Ba2ZnAl2 (Immm)

The starting structure is a calculated one from the Alexandria database (agm002327364).

We optimised the atoms and lattice with plane-wave PBEsol in our DFT code, keeping the symmetry. We then ran the hybrid HSE06 (our DFT code), the hybrid HISS+SOC (our DFT code) and r2SCAN (GPAW) on the result.

Computing times, on virtual CPUs of a shared AMD EPYC server
Method | k-points | One run
PBEsol (our DFT code) | 9×9×9 | 69 s on 1 CPU
r2SCAN (GPAW) | 9×9×9 | not given
HSE06 (our DFT code) | 9×9×9 | 2 min on 8 CPUs
HISS+SOC (our DFT code) | 9×9×9 | 4.5 min on 16 CPUs
One run is the wall time to compute the 5-atom cell from scratch, at fixed geometry with those k-points, plus any analysis of its bands, orbitals and charges, which differs between methods.

HSE06 tends to make a metal's bands too wide and its moments too large, so a GGA is often nearer to measurement. HISS+SOC tends to make a metal's bands too wide and its moments too large, so a GGA is often nearer to measurement. HISS is a doubly range-separated hybrid on PBE, with exact exchange only at middle range. The density of states is a broadened average over interpolated bands, and can be 20% or more from the value at the Fermi level itself.

The crystal is orthorhombic (Immm). Its primitive cell in JSON:
{"lattice_angstrom": [[-2.1563, 3.4219, 5.1455], [2.1563, -3.4219, 5.1455], [2.1563, 3.422, -5.1455]], "species": ["Al", "Al", "Zn", "Ba", "Ba"], "fractional": [[0.1969, 0.0, 0.197], [0.8031, 0.0, 0.803], [0.0, 0.5, 0.5], [0.3212, 0.3212, 0.0], [0.6788, 0.6788, 0.0]]}

Property | Method and value
Formation energy (eV/atom) | PBEsol gives −0.154
Volume per atom (Å³) | PBEsol gives 30.37
Density of states at E_F (states/eV per atom) | PBEsol gives 0.87, HSE06 gives 0.71, HISS+SOC gives 0.69, r2SCAN gives 0.80
Highest phonon at Γ (cm⁻¹) | PBEsol gives 292

It has no band gap in PBEsol, and the states at the Fermi level are mainly Al p and Ba d. It has none in HSE06 or HISS+SOC either. The machine-learned potential SevenNet-l3i5 has no result, as it relaxes the parent to another structure.

At 0 K, PBEsol finds almost no stiffness against one strain.